Relaxed structures: InAl2P3

Sheets with different numbers of (0001) layers were taken from layered InAl2P3, stacked as in the bulk. Indices refer to the conventional cell of the ordered crystal (P3m1). Each sheet stands free in vacuum, and its atoms and in-plane lattice relaxed.

InAl2P3 (P3m1), relaxed in rVV10:
{"group": "P3m1", "cell": {"a": 3.605, "c": 10.736}, "sites": [["Al", "1b", "1/3", "2/3", 0.196], ["Al", "1c", "2/3", "1/3", 0.3815], ["In", "1a", 0, 0, 0.9919], ["P", "1a", 0, 0, 0.4849], ["P", "1b", "1/3", "2/3", 0.6675], ["P", "1c", "2/3", "1/3", 0.7783]]}

A sheet of InAl2P3 (P3m1), 1 layer, unstable to distortion according to a learned potential, relaxed in rVV10:
6
Lattice="3.2467 0 0 -1.6234 2.8117 0 0 0 21.8565" pbc="T T F"
P 0 1.874 5.381
P 1.623 0.937 6.636
In 0 0 10.065
Al 0 1.874 12.665
Al 1.623 0.937 14.873
P 0 0 16.45

A sheet of InAl2P3 (P3m1), 2 layers, relaxed in rVV10:
12
Lattice="3.5604 0 0 -1.7802 3.0834 0 0 0 32.6783" pbc="T T F"
P 0 2.056 6.23
P 1.78 1.028 7.402
In 0 0 9.901
Al 0 2.056 12.123
Al 1.78 1.028 14.132
P 0 0 15.241
P 0 2.056 17.299
P 1.78 1.028 18.487
In 0 0 20.994
Al 0 2.056 23.362
Al 1.78 1.028 25.441
P 0 0 26.458
